Relaxed structures: WTi2VO8

One point defect at a time was put into WTi2VO8: O vacancy (site 1 of 4); O vacancy (site 3 of 4); Ti vacancy (site 1 of 2). The perfect cell has 24 atoms. Its lattice was held, and the atoms relaxed.

WTi2VO8 (Cmm2), spin-polarized, relaxed in PBE:
{"group": "Cmm2", "cell": {"a": 6.58, "b": 6.673, "c": 5.901}, "sites": [["O", "4d", 0.2003, 0.5, 0.9971], ["O", "4d", 0.2032, 0.5, 0.5004], ["O", "4e", 0, 0.1981, 0.7446], ["O", "4e", 0, 0.2002, 0.2576], ["Ti", "2a", 0, 0, 0.9986], ["Ti", "2b", 0, 0.5, 0.7614], ["V", "2b", 0, 0.5, 0.2457], ["W", "2a", 0, 0, 0.4951]]}

A neutral O vacancy (site 1 of 4) in WTi2VO8 (Cmm2), 24-atom cell, spin-polarized, relaxed in PBE:
23
Lattice="0 6.5796 0 -6.6731 0 0 3.3366 -3.2898 5.9013" pbc="T T T"
Ti -3.337 2.902 0.07
O -4.642 3.331 1.431
O -2.031 3.331 1.431
V 0 3.306 1.385
O -5.3 0.026 1.578
O -1.373 0.026 1.578
V -3.337 0.064 1.651
O 0 4.693 2.834
W 0 0.091 2.874
O 0 2.005 2.923
O -3.337 -1.347 3.028
O -3.337 1.376 3.029
W -3.337 3.311 2.996
Ti 0 3.455 4.149
Ti -3.337 0.009 4.535
O -1.264 0.03 4.458
O 1.264 0.03 4.458
O -1.9 3.245 4.462
O 1.9 3.245 4.462
Ti -3.337 3.289 5.749
O 0 -2.218 5.892
O -3.337 -1.332 5.885
O -3.337 1.348 5.88

A neutral Ti vacancy (site 1 of 2) in WTi2VO8 (Cmm2), 24-atom cell, spin-polarized, relaxed in PBE:
23
Lattice="0 6.5796 0 -6.6731 0 0 3.3366 -3.2898 5.9013" pbc="T T T"
O -3.366 5.287 0
O -6.626 2.019 0.055
O -0.044 4.441 0.114
V 0.216 3.074 1.333
V -3.412 0.042 1.453
O -4.705 3.258 1.464
O -2.164 3.277 1.511
O -1.475 0.003 1.632
O -5.295 0.006 1.66
W -0.078 -0.105 2.75
O -0.048 2.02 2.86
O -0.039 4.625 2.934
O -3.36 -1.318 2.976
O -3.364 1.355 2.978
W -3.266 3.388 3.134
O 1.933 3.275 4.233
O -1.956 3.286 4.313
O -1.305 0.047 4.391
O 1.28 0.026 4.401
Ti -3.305 0.194 4.487
Ti 0.064 3.25 4.507
Ti 0.112 0.001 5.84
O -0.027 -1.987 5.867
